Relaxed structures: Nb4CN3

Shear strain was applied to Nb4CN3 between [100] and [001]. The strain is the decrease of the right angle between them, in hundredths of a radian. Indices refer to the conventional cell of the ordered crystal (Pmm2). On the hexagonal axes of the simpler crystal in which C and N aren't told apart, [001] is of the type <10-10> and [100] is of the type <11-20>. Only the atoms relaxed in the strained cells.

Nb4CN3 (Pmm2), relaxed in PBE (VASP):
{"group": "Pmm2", "cell": {"a": 3.014, "b": 11.024, "c": 5.213}, "sites": [["C", "2g", 0, 0.3742, 0.0014], ["N", "2g", 0, 0.1238, 0.9984], ["N", "2h", 0.5, 0.1241, 0.5011], ["N", "2h", 0.5, 0.3745, 0.4993], ["Nb", "1a", 0, 0, 0.3334], ["Nb", "1b", 0, 0.5, 0.3321], ["Nb", "1c", 0.5, 0, 0.8324], ["Nb", "1d", 0.5, 0.5, 0.8346], ["Nb", "2g", 0, 0.2519, 0.6673], ["Nb", "2h", 0.5, 0.2531, 0.1663]]}

Nb4CN3 (Pmm2), relaxed in TPSS (VASP):
{"group": "Pmm2", "cell": {"a": 3.012, "b": 11.037, "c": 5.209}, "sites": [["C", "2g", 0, 0.3742, 0.0014], ["N", "2g", 0, 0.1239, 0.9985], ["N", "2h", 0.5, 0.1241, 0.5009], ["N", "2h", 0.5, 0.3746, 0.4994], ["Nb", "1a", 0, 0, 0.3334], ["Nb", "1b", 0, 0.5, 0.3323], ["Nb", "1c", 0.5, 0, 0.8324], ["Nb", "1d", 0.5, 0.5, 0.8345], ["Nb", "2g", 0, 0.2518, 0.6672], ["Nb", "2h", 0.5, 0.2529, 0.1663]]}

Nb4CN3 (Pmm2), +1.12% shear strain between [100] and [001], relaxed in PBE (VASP):
{"group": "Pm", "cell": {"a": 3.014, "b": 11.024, "c": 5.213, "beta": 90.64}, "sites": [["C", "2c", 0.0005, 0.3742, 0.9986], ["N", "2c", 0.5, 0.1241, 0.499], ["N", "2c", 0.5001, 0.3745, 0.5007], ["N", "2c", 0.9995, 0.1238, 0.0016], ["Nb", "1a", 0.0004, 0, 0.6667], ["Nb", "1a", 0.5001, 0, 0.1676], ["Nb", "1b", 0.0007, 0.5, 0.6679], ["Nb", "1b", 0.5014, 0.5, 0.1653], ["Nb", "2c", 0.4993, 0.2531, 0.8337], ["Nb", "2c", 0.9994, 0.2519, 0.3327]]}

Nb4CN3 (Pmm2), +1.12% shear strain between [100] and [001], relaxed in TPSS (VASP):
{"group": "Pm", "cell": {"a": 3.012, "b": 11.037, "c": 5.209, "beta": 90.64}, "sites": [["C", "2c", 0.0004, 0.3742, 0.9986], ["N", "2c", 0.5, 0.3746, 0.5006], ["N", "2c", 0.5001, 0.1241, 0.4991], ["N", "2c", 0.9996, 0.1239, 0.0015], ["Nb", "1a", 0.0007, 0, 0.6667], ["Nb", "1a", 0.5005, 0, 0.1677], ["Nb", "1b", 0.001, 0.5, 0.6677], ["Nb", "1b", 0.5016, 0.5, 0.1655], ["Nb", "2c", 0.499, 0.2529, 0.8337], ["Nb", "2c", 0.9991, 0.2518, 0.3328]]}

Nb4CN3 (Pmm2), +2.25% shear strain between [100] and [001], relaxed in PBE (VASP):
{"group": "Pm", "cell": {"a": 3.014, "b": 11.024, "c": 5.213, "beta": 91.29}, "sites": [["C", "2c", 0.0009, 0.3741, 0.9986], ["N", "2c", 0.5, 0.1241, 0.499], ["N", "2c", 0.5002, 0.3745, 0.5006], ["N", "2c", 0.9989, 0.1238, 0.0017], ["Nb", "1a", 0.0007, 0, 0.6668], ["Nb", "1a", 0.5003, 0, 0.1677], ["Nb", "1b", 0.0016, 0.5, 0.6678], ["Nb", "1b", 0.503, 0.5, 0.1653], ["Nb", "2c", 0.4984, 0.2531, 0.8337], ["Nb", "2c", 0.9988, 0.2519, 0.3326]]}

Nb4CN3 (Pmm2), +2.25% shear strain between [100] and [001], relaxed in TPSS (VASP):
{"group": "Pm", "cell": {"a": 3.012, "b": 11.037, "c": 5.209, "beta": 91.29}, "sites": [["C", "2c", 0.0008, 0.3742, 0.9986], ["N", "2c", 0.5, 0.3746, 0.5005], ["N", "2c", 0.5001, 0.1241, 0.4991], ["N", "2c", 0.9991, 0.1239, 0.0016], ["Nb", "1a", 0.0015, 0, 0.6668], ["Nb", "1a", 0.501, 0, 0.1678], ["Nb", "1b", 0.0021, 0.5, 0.6676], ["Nb", "1b", 0.5032, 0.5, 0.1654], ["Nb", "2c", 0.4979, 0.2529, 0.8337], ["Nb", "2c", 0.9981, 0.2518, 0.3327]]}

Nb4CN3 (Pmm2), +3.38% shear strain between [100] and [001], relaxed in PBE (VASP):
{"group": "Pm", "cell": {"a": 3.014, "b": 11.024, "c": 5.213, "beta": 91.94}, "sites": [["C", "2c", 0.0014, 0.3741, 0.9985], ["N", "2c", 0.4999, 0.1241, 0.4991], ["N", "2c", 0.5003, 0.3745, 0.5006], ["N", "2c", 0.9983, 0.1238, 0.0018], ["Nb", "1a", 0.0012, 0, 0.6669], ["Nb", "1a", 0.5005, 0, 0.1679], ["Nb", "1b", 0.0027, 0.5, 0.6677], ["Nb", "1b", 0.5047, 0.5, 0.1652], ["Nb", "2c", 0.4975, 0.2531, 0.8337], ["Nb", "2c", 0.998, 0.2519, 0.3325]]}

Nb4CN3 (Pmm2), +3.38% shear strain between [100] and [001], relaxed in TPSS (VASP):
{"group": "Pm", "cell": {"a": 3.012, "b": 11.037, "c": 5.21, "beta": 91.94}, "sites": [["C", "2c", 0.0012, 0.3741, 0.9985], ["N", "2c", 0.5001, 0.1242, 0.4992], ["N", "2c", 0.5001, 0.3745, 0.5005], ["N", "2c", 0.9986, 0.1239, 0.0016], ["Nb", "1a", 0.0023, 0, 0.6669], ["Nb", "1a", 0.5015, 0, 0.1679], ["Nb", "1b", 0.0034, 0.5, 0.6676], ["Nb", "1b", 0.5051, 0.5, 0.1654], ["Nb", "2c", 0.4967, 0.2528, 0.8336], ["Nb", "2c", 0.9971, 0.2518, 0.3326]]}
